Computed properties of Hf3W3Al2C4 (P3m1)

Hf3W3Al2C4 was derived from Zr3W3Al2C4 (P3m1; itself made from Ta3AlC2 by substitution) by replacing Zr by Hf.

How was it computed?
PBEsol: plane-wave DFT (Quantum ESPRESSO), gave the structure
PET-OMat-S: machine-learned potential, relaxed for itself

Computing times, on virtual CPUs of a shared server
Method | k-points | One run
PBEsol (Quantum ESPRESSO) | 11×11×2 | 9.1 min on 8 CPUs
SCAN (VASP) | 11×11×2 | not given
PET-OMat-S | n/a | under 1 s on 1 CPU
One run is the wall time to compute the 12-atom cell from scratch, at fixed geometry with those k-points, plus any analysis of its bands, orbitals and charges, which differs between methods.

The density of states is a broadened average over interpolated bands, and can be 20% or more from the value at the Fermi level itself. The formation energy's elemental references include diamond-cubic C.

Where are the atoms?
The crystal is trigonal (P3m1). Its primitive cell in extended XYZ format, in Å:
12
Lattice="3.1058 0 0 -1.5529 2.6897 0 0 0 19.0008" pbc="T T T"
C 1.553 0.897 8.225
C 1.553 0.897 1.319
C 0 1.793 11.012
C 0 1.793 17.537
Al 0 0 4.625
Al 0 0 14.255
Hf 0 1.793 6.977
Hf 0 0 9.626
Hf 0 0 18.936
W 0 1.793 2.488
W 1.553 0.897 12.138
W 1.553 0.897 16.367

What is known of its stability?
At 0 K, PET-OMat-S finds no imaginary vibration in a supercell of 48 atoms.

What does the calculation predict?
Property | PBEsol | PET-OMat-S
Formation energy (eV/atom) | −0.505 | −0.489
Volume per atom (Å³) | 13.23 | 13.57
Bulk modulus (GPa) | n/a | 198
Density of states within 0.4 eV of E_F (states/eV per atom) | 0.40 | n/a

It has no band gap in PBEsol, and the states at the Fermi level are mainly W d.